Relaxed structures: InGaO3

In InGaO3, every Ga atom was replaced by Al or Sc. Each began in the structure of InGaO3, and the atoms and the lattice relaxed within its symmetry.

InAlO3 (R3c), held on the lattice of InGaO3, relaxed in PBE:
{"group": "R3c", "cell": {"a": 5.323, "c": 14.029}, "sites": [["Al", "6a", 0, 0, 0.1471], ["In", "6a", 0, 0, 0.3644], ["O", "18b", 0.0107, 0.395, 0.4128]]}
